Relaxed structures: Hf2GeSiO8

One point defect at a time was put into Hf2GeSiO8: Hf vacancy (site 2 of 2); Ge-on-Hf antisite (site 2 of 2). The perfect cell has 24 atoms. Its lattice was held, and the atoms relaxed.

A neutral Hf vacancy (site 2 of 2) in Hf2GeSiO8 (I-4), 24-atom cell, spin-polarized, relaxed in PBEsol (Quantum ESPRESSO):
23
Lattice="-2.394 2.394 -5.2201 2.394 -2.394 -5.2201 -4.7879 -4.7879 0" pbc="T T T"
Hf -2.482 -2.47 -10.422
O -3.592 -3.272 -8.823
O -1.56 -1.651 -8.618
Hf -2.394 0 -7.803
O -5.605 -3.691 -6.95
O -3.971 -1.097 -6.95
O -0.544 -3.577 -6.878
O 0.544 -1.211 -6.878
O -3.243 -3.443 -5.992
O -1.528 -1.131 -6.047
Hf -4.7 -4.712 -5.202
Si -2.332 -2.351 -5.207
Si 2.332 -2.437 -5.207
O -1.167 -3.148 -4.376
O 1.167 -1.64 -4.376
O -3.265 -1.286 -4.364
O -1.522 1.286 -4.364
O -3.59 -3.91 -3.603
O -0.834 -0.743 -3.398
Ge -2.394 0 -2.988
Ge -2.394 -4.788 -2.629
O -3.939 -3.739 -0.772
O -0.866 -1.263 -0.827

A neutral Ge-on-Hf antisite (site 2 of 2) in Hf2GeSiO8 (I-4), 24-atom cell, relaxed in PBEsol (Quantum ESPRESSO):
24
Lattice="-2.394 2.394 -5.2201 2.394 -2.394 -5.2201 -4.7879 -4.7879 0" pbc="T T T"
O -1.313 -1.564 -8.706
O -3.347 -3.351 -8.587
Ge -2.394 -4.788 -7.51
O -0.861 -3.789 -7.03
O -5.616 -3.681 -7.004
O -3.96 -1.107 -7.004
O 0.861 -0.999 -7.03
O -1.476 -1.256 -6.109
O -3.16 -3.651 -5.996
Hf -4.844 -4.691 -5.201
Si -2.324 -2.409 -5.238
Si 2.324 -2.379 -5.238
Hf -4.732 -0.097 -5.201
O -6.099 -3.26 -4.498
O -3.477 -1.528 -4.498
O -1.187 -3.279 -4.369
O 1.187 -1.509 -4.369
O -1.081 -0.83 -3.486
O -3.835 -3.831 -3.367
Ge -2.394 -4.788 -2.704
Hf 0 -2.394 -2.626
Ge -2.394 0 -2.622
O -0.918 -1.138 -0.889
O -4.022 -3.531 -0.776
